Relaxed structures: Pt3Pd7

In Pt3Pd7, one Pd atom in 21 (site 1 of 4) was replaced by In or Au. All runs used one cell of 30 atoms, in which the atoms and the lattice relaxed.

Pt3Pd7 (P-1), relaxed in r2SCAN:
{"group": "P-1", "cell": {"a": 3.926, "b": 5.521, "c": 7.317, "alpha": 79.14, "beta": 74.47, "gamma": 89.99}, "sites": [["Pd", "1a", 0, 0, 0], ["Pd", "2i", 0.1996, 0.5988, 0.6007], ["Pd", "2i", 0.3992, 0.7022, 0.2018], ["Pd", "2i", 0.4007, 0.2032, 0.1988], ["Pt", "1c", 0, 0.5, 0], ["Pt", "2i", 0.1998, 0.0971, 0.6004]]}

Pt3Pd7 (P-1), relaxed in PBEsol:
{"group": "P-1", "cell": {"a": 3.888, "b": 5.488, "c": 7.268, "alpha": 100.88, "beta": 105.5, "gamma": 90.0}, "sites": [["Pd", "1a", 0, 0, 0], ["Pd", "2i", 0.1997, 0.5993, 0.3995], ["Pd", "2i", 0.3995, 0.7012, 0.7988], ["Pd", "2i", 0.4004, 0.202, 0.8008], ["Pt", "1c", 0, 0.5, 0], ["Pt", "2i", 0.1998, 0.098, 0.3995]]}

Pt3Pd7 (P-1), relaxed in HSE06:
{"group": "P-1", "cell": {"a": 3.962, "b": 5.466, "c": 7.284, "alpha": 79.65, "beta": 74.3, "gamma": 89.96}, "sites": [["Pd", "1a", 0, 0, 0], ["Pd", "2i", 0.1987, 0.5945, 0.6022], ["Pd", "2i", 0.3967, 0.7105, 0.2066], ["Pd", "2i", 0.4025, 0.2129, 0.1949], ["Pt", "1c", 0, 0.5, 0], ["Pt", "2i", 0.1999, 0.0904, 0.6002]]}

In substituting for Pd (site 1 of 4) in Pt3Pd7 (P-1), 1 in 21, relaxed in r2SCAN:
{"group": "P-1", "cell": {"a": 6.8, "b": 7.352, "c": 9.602, "alpha": 96.2, "beta": 90.19, "gamma": 107.96}, "sites": [["In", "1a", 0, 0, 0], ["Pd", "2i", 0.0636, 0.2008, 0.2673], ["Pd", "2i", 0.0676, 0.2017, 0.7673], ["Pd", "2i", 0.1328, 0.3998, 0.5334], ["Pd", "2i", 0.2004, 0.5999, 0.7994], ["Pd", "2i", 0.2682, 0.7982, 0.5661], ["Pd", "2i", 0.269, 0.8038, 0.0658], ["Pd", "2i", 0.3298, 0.0011, 0.3354], ["Pd", "2i", 0.3989, 0.1997, 0.6011], ["Pd", "2i", 0.4002, 0.2037, 0.101], ["Pd", "2i", 0.4669, 0.3997, 0.8665], ["Pt", "1b", 0, 0, 0.5], ["Pt", "2i", 0.1332, 0.4042, 0.0344], ["Pt", "2i", 0.2018, 0.6026, 0.2994], ["Pt", "2i", 0.3382, 0.9999, 0.8309], ["Pt", "2i", 0.464, 0.3998, 0.3677]]}

In substituting for Pd (site 1 of 4) in Pt3Pd7 (P-1), 1 in 21, relaxed in PBEsol:
{"group": "P-1", "cell": {"a": 6.751, "b": 7.298, "c": 9.533, "alpha": 96.17, "beta": 90.19, "gamma": 107.98}, "sites": [["In", "1a", 0, 0, 0], ["Pd", "2i", 0.0651, 0.2013, 0.2675], ["Pd", "2i", 0.0674, 0.2016, 0.7665], ["Pd", "2i", 0.1332, 0.4004, 0.5333], ["Pd", "2i", 0.1994, 0.6001, 0.7994], ["Pd", "2i", 0.2674, 0.7989, 0.5662], ["Pd", "2i", 0.2687, 0.803, 0.0662], ["Pd", "2i", 0.3305, 0.0009, 0.3351], ["Pd", "2i", 0.3992, 0.2001, 0.6006], ["Pd", "2i", 0.4014, 0.2034, 0.1007], ["Pd", "2i", 0.4661, 0.3996, 0.8663], ["Pt", "1b", 0, 0, 0.5], ["Pt", "2i", 0.1341, 0.4045, 0.0342], ["Pt", "2i", 0.202, 0.6024, 0.2998], ["Pt", "2i", 0.3379, 0, 0.8306], ["Pt", "2i", 0.4652, 0.3998, 0.3674]]}

In substituting for Pd (site 1 of 4) in Pt3Pd7 (P-1), 1 in 21, relaxed in HSE06:
{"group": "P-1", "cell": {"a": 6.779, "b": 7.358, "c": 9.574, "alpha": 83.58, "beta": 90.0, "gamma": 72.32}, "sites": [["In", "1a", 0, 0, 0], ["Pd", "2i", 0.0537, 0.8019, 0.2678], ["Pd", "2i", 0.0689, 0.7953, 0.7718], ["Pd", "2i", 0.13, 0.6036, 0.5345], ["Pd", "2i", 0.2069, 0.4009, 0.799], ["Pd", "2i", 0.2723, 0.1931, 0.0633], ["Pd", "2i", 0.274, 0.2065, 0.5641], ["Pd", "2i", 0.3239, 0.9983, 0.336], ["Pd", "2i", 0.394, 0.7937, 0.1028], ["Pd", "2i", 0.3961, 0.804, 0.6038], ["Pd", "2i", 0.4699, 0.6009, 0.8674], ["Pt", "1b", 0, 0, 0.5], ["Pt", "2i", 0.129, 0.5952, 0.0371], ["Pt", "2i", 0.2014, 0.3965, 0.2986], ["Pt", "2i", 0.3424, 0.0013, 0.83], ["Pt", "2i", 0.4568, 0.5999, 0.3699]]}

Au substituting for Pd (site 1 of 4) in Pt3Pd7 (P-1), 1 in 21, relaxed in r2SCAN:
{"group": "P-1", "cell": {"a": 6.786, "b": 7.337, "c": 9.614, "alpha": 83.64, "beta": 89.77, "gamma": 71.99}, "sites": [["Au", "1a", 0, 0, 0], ["Pd", "2i", 0.0646, 0.7999, 0.2685], ["Pd", "2i", 0.0662, 0.797, 0.7667], ["Pd", "2i", 0.1325, 0.6004, 0.5335], ["Pd", "2i", 0.2003, 0.3994, 0.7991], ["Pd", "2i", 0.2679, 0.202, 0.5654], ["Pd", "2i", 0.2702, 0.1984, 0.0658], ["Pd", "2i", 0.3321, 0.9999, 0.3342], ["Pd", "2i", 0.3978, 0.8007, 0.6007], ["Pd", "2i", 0.4007, 0.7966, 0.1014], ["Pd", "2i", 0.4655, 0.6005, 0.8665], ["Pt", "1b", 0, 0, 0.5], ["Pt", "2i", 0.1331, 0.5962, 0.0346], ["Pt", "2i", 0.2025, 0.3989, 0.2996], ["Pt", "2i", 0.3368, 0.0001, 0.8309], ["Pt", "2i", 0.4648, 0.6005, 0.3678]]}

Au substituting for Pd (site 1 of 4) in Pt3Pd7 (P-1), 1 in 21, relaxed in PBEsol:
{"group": "P-1", "cell": {"a": 6.738, "b": 7.285, "c": 9.531, "alpha": 83.73, "beta": 89.96, "gamma": 72.01}, "sites": [["Au", "1a", 0, 0, 0], ["Pd", "2i", 0.0657, 0.7995, 0.2683], ["Pd", "2i", 0.0666, 0.7977, 0.7661], ["Pd", "2i", 0.1329, 0.6, 0.5334], ["Pd", "2i", 0.1996, 0.3995, 0.7993], ["Pd", "2i", 0.2672, 0.2012, 0.5659], ["Pd", "2i", 0.2693, 0.1992, 0.0663], ["Pd", "2i", 0.3325, 0.9999, 0.3341], ["Pd", "2i", 0.3986, 0.8003, 0.6003], ["Pd", "2i", 0.4015, 0.7974, 0.1009], ["Pd", "2i", 0.4656, 0.6003, 0.8664], ["Pt", "1b", 0, 0, 0.5], ["Pt", "2i", 0.1336, 0.5967, 0.0342], ["Pt", "2i", 0.202, 0.3989, 0.2999], ["Pt", "2i", 0.3362, 0, 0.8312], ["Pt", "2i", 0.4656, 0.6005, 0.3674]]}

Au substituting for Pd (site 1 of 4) in Pt3Pd7 (P-1), 1 in 21, relaxed in HSE06:
{"group": "P-1", "cell": {"a": 6.763, "b": 7.314, "c": 9.633, "alpha": 83.1, "beta": 88.9, "gamma": 72.2}, "sites": [["Au", "1a", 0, 0, 0], ["Pd", "2i", 0.056, 0.8036, 0.2701], ["Pd", "2i", 0.0633, 0.7925, 0.7711], ["Pd", "2i", 0.1289, 0.603, 0.5346], ["Pd", "2i", 0.2048, 0.3989, 0.798], ["Pd", "2i", 0.2734, 0.207, 0.5623], ["Pd", "2i", 0.2762, 0.1939, 0.0629], ["Pd", "2i", 0.3293, 0.9996, 0.3346], ["Pd", "2i", 0.3915, 0.8044, 0.6036], ["Pd", "2i", 0.395, 0.792, 0.1043], ["Pd", "2i", 0.4648, 0.602, 0.8676], ["Pt", "1b", 0, 0, 0.5], ["Pt", "2i", 0.1289, 0.5953, 0.0372], ["Pt", "2i", 0.2058, 0.3985, 0.298], ["Pt", "2i", 0.3392, 0.0013, 0.8296], ["Pt", "2i", 0.4596, 0.6007, 0.3702]]}
